Monoclinic RhCo2Cu2Al5 from first principles

This crystal was derived from IrCo2Cu2Al5 (C2/m; itself made from AlCu by substitution) by replacing Ir by Rh.

Method
VASP relaxed the cell in r2SCAN, with PBE PAW potentials (Al, Co, Cu, Rh_pv), a 500 eV cutoff, Gaussian smearing of 0.1 eV. A copy was also relaxed with the machine-learned potential MACE-MPA-0.

Computing times, on virtual CPUs of a shared Intel Xeon server
Method | k-points | One run
r2SCAN (VASP) | 8×8×8 | not given
r2SCAN (GPAW) | 8×8×8 | 11 min on 8 CPUs
TM (VASP) | 8×8×8 | not given
MACE-MPA-0 | n/a | under 1 s on 1 CPU
One run is the wall time to compute the 10-atom cell from scratch, at fixed geometry with those k-points, plus any analysis of its bands, orbitals and charges, which differs between methods.

The properties listed below are for a state with no moment on Co. The density of states is a broadened average over interpolated bands, and can be 20% or more from the value at the Fermi level itself.

Structure
The crystal is monoclinic (C2/m). Its primitive cell in extended XYZ format, in Å:
10
Lattice="0 -3.9704 0 -5.9708 1.9852 -0.2571 -2.2921 1.9852 -5.7176" pbc="T T T"
Al -4.131 0 -2.987
Al -4.719 1.985 -5.067
Al -3.544 -1.985 -0.908
Al -7.54 1.985 -4.618
Al -0.723 -1.985 -1.356
Co -2.078 0 -1.75
Co -6.185 0 -4.225
Cu -5.609 1.985 -2.783
Cu -2.654 -1.985 -3.191
Rh 0 0 0

Stability
At 0 K, MACE-MPA-0 finds no imaginary vibration in a supercell of 80 atoms.

Properties
Property | Method and value
Formation energy (eV/atom) | r2SCAN gives −0.409, MACE-MPA-0 gives −0.433
Volume per atom (Å³) | r2SCAN gives 13.32, MACE-MPA-0 gives 13.64
Bulk modulus (GPa) | MACE-MPA-0 gives 135
Density of states at E_F (states/eV per atom) | r2SCAN gives 0.45

It has no band gap in r2SCAN.